Relaxed structures: NbIr

In NbIr, every Ir atom was replaced by Ni, Cu or Ru. Each began in the structure of NbIr, and the atoms and the lattice relaxed within its symmetry.

NbIr (Cmcm), relaxed in PBEsol:
{"group": "Cmcm", "cell": {"a": 2.873, "b": 10.015, "c": 4.461}, "sites": [["Ir", "4c", 0, 0.4098, 0.75], ["Nb", "4c", 0, 0.1506, 0.75]]}

NbIr (Cmcm), relaxed in r2SCAN:
{"group": "Cmcm", "cell": {"a": 2.921, "b": 10.071, "c": 4.455}, "sites": [["Ir", "4c", 0, 0.4082, 0.75], ["Nb", "4c", 0, 0.1487, 0.75]]}

NbNi (Cmcm), relaxed in r2SCAN:
{"group": "Cmcm", "cell": {"a": 2.738, "b": 9.991, "c": 4.167}, "sites": [["Nb", "4c", 0, 0.1502, 0.75], ["Ni", "4c", 0, 0.425, 0.75]]}

NbCu (Cmcm), relaxed in r2SCAN:
{"group": "Cmcm", "cell": {"a": 2.604, "b": 10.609, "c": 4.291}, "sites": [["Cu", "4c", 0, 0.4375, 0.75], ["Nb", "4c", 0, 0.169, 0.75]]}

NbRu (Cmcm), relaxed in PBEsol:
{"group": "Cmcm", "cell": {"a": 3.004, "b": 9.662, "c": 4.352}, "sites": [["Nb", "4c", 0, 0.1504, 0.75], ["Ru", "4c", 0, 0.4073, 0.75]]}

NbRu (Cmcm), relaxed in r2SCAN:
{"group": "Cmcm", "cell": {"a": 3.041, "b": 9.726, "c": 4.36}, "sites": [["Nb", "4c", 0, 0.1495, 0.75], ["Ru", "4c", 0, 0.4061, 0.75]]}

NbCu (Cmcm), held on the lattice of NbIr, relaxed in PBEsol:
{"group": "Cmcm", "cell": {"a": 2.873, "b": 10.015, "c": 4.461}, "sites": [["Cu", "4c", 0, 0.4309, 0.75], ["Nb", "4c", 0, 0.1608, 0.75]]}

NbCu (Cmcm), held on the lattice of NbIr, relaxed in r2SCAN:
{"group": "Cmcm", "cell": {"a": 2.922, "b": 10.072, "c": 4.454}, "sites": [["Cu", "4c", 0, 0.4304, 0.75], ["Nb", "4c", 0, 0.1598, 0.75]]}
